Relaxed structures: Ga2Sn4BiAs

Biaxial strain was applied to Ga2Sn4BiAs in the (001) plane. Positive strain is tensile. Indices refer to the conventional cell of the ordered crystal (Aem2). The atoms and the rest of the lattice relaxed, so that the only stress is the imposed one.

Ga2Sn4BiAs (Aem2), relaxed in r2SCAN:
{"group": "Aem2", "cell": {"a": 8.955, "b": 8.903, "c": 12.638}, "sites": [["As", "4c", 0.2412, 0.25, 0.2492], ["Bi", "4b", 0.5, 0, 0.4932], ["Ga", "4a", 0, 0, 0.008], ["Ga", "4c", 0.2373, 0.25, 0.7492], ["Sn", "4c", 0.0015, 0.25, 0.6183], ["Sn", "4c", 0.496, 0.25, 0.6436], ["Sn", "8d", 0.2213, 0.0031, 0.8692]]}

Ga2Sn4BiAs (Aem2), relaxed in HSE06:
{"group": "Aem2", "cell": {"a": 8.951, "b": 8.914, "c": 12.639}, "sites": [["As", "4c", 0.2426, 0.25, 0.2493], ["Bi", "4b", 0.5, 0, 0.4932], ["Ga", "4a", 0, 0, 0.0084], ["Ga", "4c", 0.2374, 0.25, 0.7493], ["Sn", "4c", 0.0001, 0.25, 0.6189], ["Sn", "4c", 0.4964, 0.25, 0.6426], ["Sn", "8d", 0.2224, 0.0021, 0.8692]]}

Ga2Sn4BiAs (Aem2), +1.2% biaxial strain in the (001) plane, relaxed in r2SCAN:
{"group": "Aem2", "cell": {"a": 9.062, "b": 9.011, "c": 12.489}, "sites": [["As", "4c", 0.2418, 0.25, 0.2492], ["Bi", "4b", 0.5, 0, 0.4931], ["Ga", "4a", 0, 0, 0.0081], ["Ga", "4c", 0.2375, 0.25, 0.7493], ["Sn", "4c", 0.0011, 0.25, 0.6181], ["Sn", "4c", 0.4961, 0.25, 0.6439], ["Sn", "8d", 0.222, 0.0027, 0.8692]]}

Ga2Sn4BiAs (Aem2), +1.2% biaxial strain in the (001) plane, relaxed in PBEsol:
{"group": "Aem2", "cell": {"a": 9.019, "b": 8.983, "c": 12.428}, "sites": [["As", "4c", 0.2419, 0.25, 0.2492], ["Bi", "4b", 0.5, 0, 0.4924], ["Ga", "4a", 0, 0, 0.0089], ["Ga", "4c", 0.2375, 0.25, 0.7494], ["Sn", "4c", 0.0003, 0.25, 0.6187], ["Sn", "4c", 0.4958, 0.25, 0.6434], ["Sn", "8d", 0.2212, 0.0024, 0.869]]}

Ga2Sn4BiAs (Aem2), +1.2% biaxial strain in the (001) plane, relaxed in HSE06:
{"group": "Aem2", "cell": {"a": 9.058, "b": 9.021, "c": 12.491}, "sites": [["As", "4c", 0.2432, 0.25, 0.2493], ["Bi", "4b", 0.5, 0, 0.4931], ["Ga", "4a", 0, 0, 0.0086], ["Ga", "4c", 0.2375, 0.25, 0.7493], ["Sn", "4c", 0.0004, 0.25, 0.1185], ["Sn", "4c", 0.4967, 0.25, 0.6428], ["Sn", "8d", 0.2231, 0.0017, 0.8692]]}

Ga2Sn4BiAs (Aem2), +2.4% biaxial strain in the (001) plane, relaxed in r2SCAN:
{"group": "Aem2", "cell": {"a": 9.17, "b": 9.118, "c": 12.337}, "sites": [["As", "4c", 0.2424, 0.25, 0.2491], ["Bi", "4b", 0.5, 0, 0.4929], ["Ga", "4a", 0, 0, 0.0082], ["Ga", "4c", 0.2376, 0.25, 0.7493], ["Sn", "4c", 0.0005, 0.25, 0.6179], ["Sn", "4c", 0.4962, 0.25, 0.6442], ["Sn", "8d", 0.2226, 0.0023, 0.8692]]}

Ga2Sn4BiAs (Aem2), +2.4% biaxial strain in the (001) plane, relaxed in PBEsol:
{"group": "Aem2", "cell": {"a": 9.126, "b": 9.09, "c": 12.255}, "sites": [["As", "4c", 0.2424, 0.25, 0.2491], ["Bi", "4b", 0.5, 0, 0.4923], ["Ga", "4a", 0, 0, 0.009], ["Ga", "4c", 0.2376, 0.25, 0.7494], ["Sn", "4c", 0.0001, 0.25, 0.1185], ["Sn", "4c", 0.496, 0.25, 0.6438], ["Sn", "8d", 0.222, 0.002, 0.8689]]}

Ga2Sn4BiAs (Aem2), +2.4% biaxial strain in the (001) plane, relaxed in HSE06:
{"group": "Aem2", "cell": {"a": 9.166, "b": 9.128, "c": 12.344}, "sites": [["As", "4c", 0.2437, 0.25, 0.2493], ["Bi", "4b", 0.5, 0, 0.4931], ["Ga", "4a", 0, 0, 0.0088], ["Ga", "4c", 0.2376, 0.25, 0.7493], ["Sn", "4c", 0.001, 0.25, 0.1182], ["Sn", "4c", 0.4969, 0.25, 0.6431], ["Sn", "8d", 0.2238, 0.0013, 0.8691]]}

Ga2Sn4BiAs (Aem2), +3.6% biaxial strain in the (001) plane, relaxed in r2SCAN:
{"group": "Aem2", "cell": {"a": 9.277, "b": 9.225, "c": 12.177}, "sites": [["As", "4c", 0.243, 0.25, 0.2491], ["Bi", "4b", 0.5, 0, 0.4928], ["Ga", "4a", 0, 0, 0.0084], ["Ga", "4c", 0.2376, 0.25, 0.7493], ["Sn", "4c", 0.0001, 0.25, 0.1176], ["Sn", "4c", 0.4964, 0.25, 0.6445], ["Sn", "8d", 0.2232, 0.0019, 0.8692]]}

Ga2Sn4BiAs (Aem2), +3.6% biaxial strain in the (001) plane, relaxed in PBEsol:
{"group": "Aem2", "cell": {"a": 9.233, "b": 9.196, "c": 12.076}, "sites": [["As", "4c", 0.243, 0.25, 0.2491], ["Bi", "4b", 0.5, 0, 0.4921], ["Ga", "4a", 0, 0, 0.0091], ["Ga", "4c", 0.2376, 0.25, 0.7494], ["Sn", "4c", 0.0008, 0.25, 0.1182], ["Sn", "4c", 0.4961, 0.25, 0.6443], ["Sn", "8d", 0.2227, 0.0015, 0.8689]]}

Ga2Sn4BiAs (Aem2), +3.6% biaxial strain in the (001) plane, relaxed in HSE06:
{"group": "Aem2", "cell": {"a": 9.273, "b": 9.235, "c": 12.194}, "sites": [["As", "4c", 0.2443, 0.25, 0.2493], ["Bi", "4b", 0.5, 0, 0.493], ["Ga", "4a", 0, 0, 0.0089], ["Ga", "4c", 0.2376, 0.25, 0.7493], ["Sn", "4c", 0.0017, 0.25, 0.1179], ["Sn", "4c", 0.4971, 0.25, 0.6434], ["Sn", "8d", 0.2245, 0.0009, 0.8691]]}

Ga2Sn4BiAs (Aem2), +3.6% biaxial strain in the (001) plane, other dimensions held, relaxed in r2SCAN:
{"group": "Aem2", "cell": {"a": 9.277, "b": 9.225, "c": 12.638}, "sites": [["As", "4c", 0.242, 0.25, 0.2489], ["Bi", "4b", 0.5, 0, 0.4939], ["Ga", "4a", 0, 0, 0.0074], ["Ga", "4c", 0.2375, 0.25, 0.7495], ["Sn", "4c", 0.0006, 0.25, 0.6181], ["Sn", "4c", 0.4968, 0.25, 0.6437], ["Sn", "8d", 0.2235, 0.0017, 0.8693]]}

Ga2Sn4BiAs (Aem2), +3.6% biaxial strain in the (001) plane, other dimensions held, relaxed in PBEsol:
{"group": "Aem2", "cell": {"a": 9.233, "b": 9.196, "c": 12.598}, "sites": [["As", "4c", 0.2418, 0.25, 0.2489], ["Bi", "4b", 0.5, 0, 0.4935], ["Ga", "4a", 0, 0, 0.0079], ["Ga", "4c", 0.2377, 0.25, 0.7496], ["Sn", "4c", 0, 0.25, 0.1187], ["Sn", "4c", 0.4968, 0.25, 0.6433], ["Sn", "8d", 0.2231, 0.0013, 0.869]]}

Ga2Sn4BiAs (Aem2), +3.6% biaxial strain in the (001) plane, other dimensions held, relaxed in HSE06:
{"group": "Aem2", "cell": {"a": 9.273, "b": 9.235, "c": 12.639}, "sites": [["As", "4c", 0.2431, 0.25, 0.249], ["Bi", "4b", 0.5, 0, 0.4939], ["Ga", "4a", 0, 0, 0.0079], ["Ga", "4c", 0.2378, 0.25, 0.7495], ["Sn", "4c", 0.0007, 0.25, 0.1186], ["Sn", "4c", 0.4977, 0.25, 0.6426], ["Sn", "8d", 0.2247, 0.0007, 0.8693]]}
